Relaxed structures: La4S5O

In La4S5O, every La atom was replaced by Y or Lu. Each began in the structure of La4S5O, and the atoms and the lattice relaxed within its symmetry.

Y4S5O (Cm), held on the lattice of La4S5O, relaxed in PBE (VASP):
{"group": "Cm", "cell": {"a": 17.099, "b": 4.284, "c": 7.79, "beta": 115.49}, "sites": [["O", "2a", 0.1502, 0, 0.8225], ["S", "2a", 0.0073, 0.5, 0.4975], ["S", "2a", 0.1724, 0.5, 0.3346], ["S", "2a", 0.3138, 0, 0.6816], ["S", "2a", 0.3235, 0.5, 0.1397], ["S", "2a", 0.4932, 0.5, 0.9593], ["Y", "2a", 0.13, 0, 0.5298], ["Y", "2a", 0.1375, 0.5, 0.9386], ["Y", "2a", 0.3552, 0.5, 0.5265], ["Y", "2a", 0.4168, 0, 0.0698]]}
